Relaxed structures: K2MnF4

Films of K2MnF4 with (001) faces were cut to different thicknesses. Each has the bulk's composition, and bare surfaces. The in-plane lattice was held at the bulk's, and all atoms relaxed.

The (001) surface of K2MnF4 (I4/mmm), 6.6 Å film, spin-polarized, relaxed in PBEsol (Quantum ESPRESSO):
7
Lattice="4.1662 0 0 0 4.1662 0 0 0 17.2002" pbc="T T F"
F 2.083 2.083 6.526
K 0 0 6.706
F 2.083 0 8.6
F 0 2.083 8.6
Mn 2.083 2.083 8.6
K 0 0 10.494
F 2.083 2.083 10.674

The (001) surface of K2MnF4 (I4/mmm), 13.1 Å film, spin-polarized, relaxed in PBEsol (Quantum ESPRESSO):
14
Lattice="4.1662 0 0 0 4.1662 0 0 0 23.7509" pbc="T T F"
F 2.083 2.083 6.517
K 0 0 6.706
F 2.083 0 8.591
F 0 2.083 8.591
Mn 2.083 2.083 8.586
K 0 0 10.505
F 2.083 2.083 10.684
F 0 0 13.067
K 2.083 2.083 13.246
Mn 0 0 15.165
F 2.083 0 15.16
F 0 2.083 15.16
K 2.083 2.083 17.045
F 0 0 17.234

The (001) surface of K2MnF4 (I4/mmm), 19.7 Å film, spin-polarized, relaxed in PBEsol (Quantum ESPRESSO):
21
Lattice="4.1662 0 0 0 4.1662 0 0 0 30.3017" pbc="T T F"
F 2.083 2.083 6.514
K 0 0 6.702
F 2.083 0 8.589
F 0 2.083 8.589
Mn 2.083 2.083 8.583
K 0 0 10.503
F 2.083 2.083 10.682
F 0 0 13.06
K 2.083 2.083 13.246
Mn 0 0 15.151
F 2.083 0 15.151
F 0 2.083 15.151
K 2.083 2.083 17.055
F 0 0 17.241
F 2.083 2.083 19.62
K 0 0 19.798
F 2.083 0 21.713
F 0 2.083 21.713
Mn 2.083 2.083 21.718
K 0 0 23.6
F 2.083 2.083 23.788
